Relaxed structures: Cu2ZnGeTe4

In Cu2ZnGeTe4, one Ge atom in 4 was replaced by B, V or Pb. All runs used one cell of 32 atoms, in which the atoms and the lattice relaxed.

Cu2ZnGeTe4 (I-4), relaxed in PBE0:
{"group": "I-4", "cell": {"a": 6.051, "c": 12.002}, "sites": [["Cu", "2a", 0, 0, 0], ["Cu", "2c", 0, 0.5, 0.25], ["Ge", "2d", 0, 0.5, 0.75], ["Te", "8g", 0.2444, 0.2457, 0.1248], ["Zn", "2b", 0, 0, 0.5]]}

B substituting for Ge in Cu2ZnGeTe4 (I-4), 1 in 4, relaxed in r2SCAN:
{"group": "I-4", "cell": {"a": 8.415, "c": 23.83}, "sites": [["B", "2d", 0, 0.5, 0.75], ["Cu", "4e", 0, 0, 0.2493], ["Cu", "4f", 0, 0.5, 0.0038], ["Cu", "8g", 0.2414, 0.7457, 0.8722], ["Ge", "2a", 0, 0, 0], ["Ge", "2b", 0, 0, 0.5], ["Ge", "2c", 0, 0.5, 0.25], ["Te", "8g", 0.0058, 0.251, 0.0664], ["Te", "8g", 0.0061, 0.7298, 0.805], ["Te", "8g", 0.0062, 0.2588, 0.5625], ["Te", "8g", 0.0064, 0.7561, 0.3135], ["Zn", "8g", 0.2398, 0.2543, 0.8717]]}

B substituting for Ge in Cu2ZnGeTe4 (I-4), 1 in 4, relaxed in PBEsol:
{"group": "I-4", "cell": {"a": 8.341, "c": 23.653}, "sites": [["B", "2d", 0, 0.5, 0.75], ["Cu", "4e", 0, 0, 0.2491], ["Cu", "4f", 0, 0.5, 0.0041], ["Cu", "8g", 0.2408, 0.7454, 0.8721], ["Ge", "2a", 0, 0, 0], ["Ge", "2b", 0, 0, 0.5], ["Ge", "2c", 0, 0.5, 0.25], ["Te", "8g", 0.0065, 0.7305, 0.8048], ["Te", "8g", 0.0067, 0.2528, 0.0669], ["Te", "8g", 0.0068, 0.2612, 0.5627], ["Te", "8g", 0.0071, 0.7584, 0.3139], ["Zn", "8g", 0.2398, 0.2543, 0.8717]]}

B substituting for Ge in Cu2ZnGeTe4 (I-4), 1 in 4, relaxed in r2SCAN+rVV10:
{"group": "I-4", "cell": {"a": 8.368, "c": 23.71}, "sites": [["B", "2d", 0, 0.5, 0.75], ["Cu", "4e", 0, 0, 0.249], ["Cu", "4f", 0, 0.5, 0.0039], ["Cu", "8g", 0.2413, 0.7456, 0.8722], ["Ge", "2a", 0, 0, 0], ["Ge", "2b", 0, 0, 0.5], ["Ge", "2c", 0, 0.5, 0.25], ["Te", "8g", 0.0059, 0.2512, 0.0665], ["Te", "8g", 0.0062, 0.7302, 0.805], ["Te", "8g", 0.0062, 0.2593, 0.5625], ["Te", "8g", 0.0064, 0.7567, 0.3136], ["Zn", "8g", 0.2397, 0.2543, 0.8717]]}

B substituting for Ge in Cu2ZnGeTe4 (I-4), 1 in 4, relaxed in HSE06:
{"group": "I-4", "cell": {"a": 8.475, "c": 23.765}, "sites": [["B", "2d", 0, 0.5, 0.75], ["Cu", "4e", 0, 0, 0.2488], ["Cu", "4f", 0, 0.5, 0.0035], ["Cu", "8g", 0.2412, 0.7466, 0.8721], ["Ge", "2a", 0, 0, 0], ["Ge", "2b", 0, 0, 0.5], ["Ge", "2c", 0, 0.5, 0.25], ["Te", "8g", 0.0045, 0.248, 0.0658], ["Te", "8g", 0.0057, 0.7526, 0.3129], ["Te", "8g", 0.0057, 0.7261, 0.8046], ["Te", "8g", 0.0057, 0.255, 0.5623], ["Zn", "8g", 0.2396, 0.2544, 0.8714]]}

V substituting for Ge in Cu2ZnGeTe4 (I-4), 1 in 4, spin-polarized, relaxed in r2SCAN:
{"group": "I-4", "cell": {"a": 8.489, "c": 24.132}, "sites": [["Cu", "4e", 0, 0, 0.2495], ["Cu", "4f", 0, 0.5, 0.5026], ["Cu", "8g", 0.2459, 0.2507, 0.1249], ["Ge", "2a", 0, 0, 0], ["Ge", "2b", 0, 0, 0.5], ["Ge", "2c", 0, 0.5, 0.25], ["Te", "8g", 0.0057, 0.2582, 0.0618], ["Te", "8g", 0.006, 0.7555, 0.3131], ["Te", "8g", 0.006, 0.7545, 0.8128], ["Te", "8g", 0.0061, 0.2535, 0.5644], ["V", "2d", 0, 0.5, 0.75], ["Zn", "8g", 0.2461, 0.7531, 0.1256]]}

V substituting for Ge in Cu2ZnGeTe4 (I-4), 1 in 4, spin-polarized, relaxed in PBEsol (doubtful):
{"group": "I-4", "cell": {"a": 8.436, "c": 23.773}, "sites": [["Cu", "4e", 0, 0, 0.2498], ["Cu", "4f", 0, 0.5, 0.5013], ["Cu", "8g", 0.2475, 0.25, 0.1252], ["Ge", "2a", 0, 0, 0], ["Ge", "2b", 0, 0, 0.5], ["Ge", "2c", 0, 0.5, 0.25], ["Te", "8g", 0.0063, 0.2583, 0.0629], ["Te", "8g", 0.0064, 0.7571, 0.3133], ["Te", "8g", 0.0066, 0.751, 0.8115], ["Te", "8g", 0.0066, 0.2566, 0.5642], ["V", "2d", 0, 0.5, 0.75], ["Zn", "8g", 0.2475, 0.2478, 0.8746]]}

V substituting for Ge in Cu2ZnGeTe4 (I-4), 1 in 4, spin-polarized, relaxed in r2SCAN+rVV10:
{"group": "I-4", "cell": {"a": 8.44, "c": 24.005}, "sites": [["Cu", "4e", 0, 0, 0.2497], ["Cu", "4f", 0, 0.5, 0.503], ["Cu", "8g", 0.2455, 0.2508, 0.1248], ["Ge", "2a", 0, 0, 0], ["Ge", "2b", 0, 0, 0.5], ["Ge", "2c", 0, 0.5, 0.25], ["Te", "8g", 0.0056, 0.2589, 0.0616], ["Te", "8g", 0.006, 0.2536, 0.5646], ["Te", "8g", 0.0061, 0.7558, 0.3132], ["Te", "8g", 0.0064, 0.755, 0.8128], ["V", "2d", 0, 0.5, 0.75], ["Zn", "8g", 0.2458, 0.7531, 0.1256]]}

Pb substituting for Ge in Cu2ZnGeTe4 (I-4), 1 in 4, relaxed in r2SCAN:
{"group": "I-4", "cell": {"a": 8.577, "c": 24.151}, "sites": [["Cu", "4e", 0, 0, 0.2503], ["Cu", "4f", 0, 0.5, 0.5045], ["Cu", "8g", 0.2451, 0.2548, 0.123], ["Ge", "2a", 0, 0, 0], ["Ge", "2b", 0, 0, 0.5], ["Ge", "2c", 0, 0.5, 0.25], ["Pb", "2d", 0, 0.5, 0.75], ["Te", "8g", 0.0056, 0.2511, 0.5646], ["Te", "8g", 0.0058, 0.2604, 0.0597], ["Te", "8g", 0.0059, 0.7544, 0.313], ["Te", "8g", 0.0063, 0.7745, 0.8193], ["Zn", "8g", 0.2446, 0.7464, 0.1236]]}

Pb substituting for Ge in Cu2ZnGeTe4 (I-4), 1 in 4, relaxed in PBEsol:
{"group": "I-4", "cell": {"a": 8.505, "c": 23.979}, "sites": [["Cu", "4e", 0, 0, 0.2507], ["Cu", "4f", 0, 0.5, 0.5047], ["Cu", "8g", 0.2449, 0.255, 0.1231], ["Ge", "2a", 0, 0, 0], ["Ge", "2b", 0, 0, 0.5], ["Ge", "2c", 0, 0.5, 0.25], ["Pb", "2d", 0, 0.5, 0.75], ["Te", "8g", 0.0063, 0.2634, 0.0601], ["Te", "8g", 0.0064, 0.2539, 0.565], ["Te", "8g", 0.0066, 0.7567, 0.3133], ["Te", "8g", 0.0071, 0.7768, 0.8195], ["Zn", "8g", 0.2448, 0.7463, 0.1235]]}

Pb substituting for Ge in Cu2ZnGeTe4 (I-4), 1 in 4, relaxed in r2SCAN+rVV10:
{"group": "I-4", "cell": {"a": 8.53, "c": 24.012}, "sites": [["Cu", "4e", 0, 0, 0.2505], ["Cu", "4f", 0, 0.5, 0.5049], ["Cu", "8g", 0.2448, 0.2551, 0.123], ["Ge", "2a", 0, 0, 0], ["Ge", "2b", 0, 0, 0.5], ["Ge", "2c", 0, 0.5, 0.25], ["Pb", "2d", 0, 0.5, 0.75], ["Te", "8g", 0.0056, 0.2512, 0.5648], ["Te", "8g", 0.0058, 0.2611, 0.0597], ["Te", "8g", 0.0059, 0.7547, 0.313], ["Te", "8g", 0.0064, 0.7749, 0.8194], ["Zn", "8g", 0.2445, 0.7462, 0.1236]]}

Pb substituting for Ge in Cu2ZnGeTe4 (I-4), 1 in 4, relaxed in HSE06:
{"group": "I-4", "cell": {"a": 8.609, "c": 24.235}, "sites": [["Cu", "4e", 0, 0, 0.2494], ["Cu", "4f", 0, 0.5, 0.5036], ["Cu", "8g", 0.2447, 0.7461, 0.3769], ["Ge", "2a", 0, 0, 0], ["Ge", "2b", 0, 0, 0.5], ["Ge", "2c", 0, 0.5, 0.25], ["Pb", "2d", 0, 0.5, 0.75], ["Te", "8g", 0.0045, 0.2473, 0.5636], ["Te", "8g", 0.0048, 0.75, 0.3122], ["Te", "8g", 0.0048, 0.2547, 0.0599], ["Te", "8g", 0.0056, 0.7669, 0.8185], ["Zn", "8g", 0.2458, 0.2541, 0.3765]]}
